Relaxed structures: HfZr2CN2

Films of HfZr2CN2 were cut with (001), (100) or (110) faces. Each has the bulk's composition, and bare surfaces. Indices refer to the conventional cell of the ordered crystal (I4/mmm). The in-plane lattice was held at the bulk's, and all atoms relaxed.

The (001) surface of HfZr2CN2 (I4/mmm), 13.8 Å film, relaxed in r2SCAN:
12
Lattice="3.2522 0 0 0 3.2522 0 0 0 24.4704" pbc="T T F"
N 0 0 6.459
Zr 1.626 1.626 6.58
Hf 0 0 8.802
C 1.626 1.626 8.752
Zr 1.626 1.626 11.05
N 0 0 11.096
Zr 0 0 13.421
N 1.626 1.626 13.374
C 0 0 15.718
Hf 1.626 1.626 15.669
Zr 0 0 17.89
N 1.626 1.626 18.012

The (001) surface of HfZr2CN2 (I4/mmm), 13.8 Å film, relaxed in PBEsol:
12
Lattice="3.2298 0 0 0 3.2298 0 0 0 24.4704" pbc="T T F"
N 0 0 6.494
Zr 1.615 1.615 6.614
Hf 0 0 8.826
C 1.615 1.615 8.779
N 0 0 11.1
Zr 1.615 1.615 11.067
Zr 0 0 13.404
N 1.615 1.615 13.37
Hf 1.615 1.615 15.645
C 0 0 15.692
Zr 0 0 17.856
N 1.615 1.615 17.977

The (100) surface of HfZr2CN2 (I4/mmm), 9.7 Å film, relaxed in r2SCAN:
36
Lattice="13.8599 0 0 0 3.2522 0 0 0 21.0713" pbc="T T F"
C 6.93 1.626 6.506
Hf 0 1.626 6.604
N 2.186 1.626 6.607
Zr 4.723 1.626 6.596
Zr 9.137 1.626 6.596
N 11.674 1.626 6.607
C 0 0 8.035
Zr 2.339 0 7.974
Zr 11.521 0 7.974
N 4.638 0 8.064
Hf 6.93 0 8.056
N 9.222 0 8.064
N 2.301 1.626 9.724
Zr 4.628 1.626 9.704
Zr 9.232 1.626 9.704
N 11.559 1.626 9.724
Hf 0 1.626 9.775
C 6.93 1.626 9.762
C 0 0 11.309
N 4.629 0 11.347
Hf 6.93 0 11.296
N 9.231 0 11.347
Zr 2.302 0 11.367
Zr 11.558 0 11.367
Hf 0 1.626 13.016
N 2.292 1.626 13.007
C 6.93 1.626 13.036
N 11.568 1.626 13.007
Zr 4.591 1.626 13.097
Zr 9.269 1.626 13.097
Zr 2.207 0 14.475
N 4.744 0 14.464
Hf 6.93 0 14.468
N 9.116 0 14.464
Zr 11.653 0 14.475
C 0 0 14.565

The (100) surface of HfZr2CN2 (I4/mmm), 9.7 Å film, relaxed in PBEsol:
36
Lattice="13.754 0 0 0 3.2298 0 0 0 21.0713" pbc="T T F"
C 6.877 1.615 6.518
Hf 0 1.615 6.632
N 2.194 1.615 6.623
Zr 4.648 1.615 6.632
Zr 9.105 1.615 6.632
N 11.56 1.615 6.623
Zr 2.314 0 8.022
Zr 11.44 0 8.022
C 0 0 8.067
N 4.601 0 8.075
Hf 6.877 0 8.059
N 9.153 0 8.075
N 2.281 1.615 9.735
Zr 4.587 1.615 9.711
C 6.877 1.615 9.747
Zr 9.167 1.615 9.711
N 11.473 1.615 9.735
Hf 0 1.615 9.783
C 0 0 11.325
N 4.596 0 11.336
Hf 6.877 0 11.289
N 9.158 0 11.336
Zr 2.29 0 11.361
Zr 11.464 0 11.361
Hf 0 1.615 13.012
N 2.276 1.615 12.997
Zr 4.563 1.615 13.05
C 6.877 1.615 13.004
Zr 9.191 1.615 13.05
N 11.478 1.615 12.997
Zr 2.229 0 14.439
N 4.683 0 14.448
Hf 6.877 0 14.439
N 9.071 0 14.448
Zr 11.525 0 14.439
C 0 0 14.554

The (110) surface of HfZr2CN2 (I4/mmm), 11.4 Å film, relaxed in r2SCAN:
30
Lattice="7.3016 -0.0013 0 -1.4478 4.3655 0 0 0 22.1317" pbc="T T F"
C -0.724 2.183 6.425
N 2.183 0.724 6.472
N 3.671 3.64 6.472
Hf 0 0 6.559
Zr 4.399 1.459 6.578
Zr 1.455 2.905 6.578
C 0 0 8.734
N 4.388 1.455 8.745
N 1.466 2.909 8.745
Zr 2.165 0.718 8.792
Hf -0.724 2.183 8.796
Zr 3.689 3.646 8.792
Hf 0 0 11.066
N 2.193 0.727 11.066
Zr 4.416 1.465 11.066
C -0.724 2.183 11.066
Zr 1.437 2.9 11.066
N 3.661 3.637 11.066
Zr 2.165 0.718 13.34
Hf -0.724 2.183 13.336
Zr 3.689 3.646 13.34
C 0 0 13.398
N 4.388 1.455 13.387
N 1.466 2.909 13.387
Hf 0 0 15.573
Zr 4.399 1.459 15.553
Zr 1.455 2.905 15.553
N 2.183 0.724 15.66
C -0.724 2.183 15.706
N 3.671 3.64 15.66

The (110) surface of HfZr2CN2 (I4/mmm), 11.4 Å film, relaxed in PBEsol:
30
Lattice="7.2463 -0.0029 0 -1.4378 4.3354 0 0 0 22.1317" pbc="T T F"
N 2.165 0.718 6.495
C -0.719 2.168 6.461
N 3.643 3.614 6.495
Hf 0 0 6.587
Zr 4.356 1.445 6.612
Zr 1.452 2.888 6.612
C 0 0 8.753
Zr 2.158 0.716 8.807
N 4.357 1.445 8.767
Hf -0.719 2.168 8.808
N 1.451 2.887 8.767
Zr 3.651 3.617 8.807
Hf 0 0 11.066
N 2.17 0.72 11.066
Zr 4.371 1.45 11.066
C -0.719 2.168 11.066
Zr 1.437 2.883 11.066
N 3.638 3.613 11.066
Zr 2.158 0.716 13.324
Hf -0.719 2.168 13.324
Zr 3.651 3.617 13.324
C 0 0 13.379
N 4.357 1.445 13.365
N 1.451 2.887 13.365
Hf 0 0 15.545
Zr 4.356 1.445 15.52
Zr 1.452 2.888 15.52
N 2.165 0.718 15.637
N 3.643 3.614 15.637
C -0.719 2.168 15.671
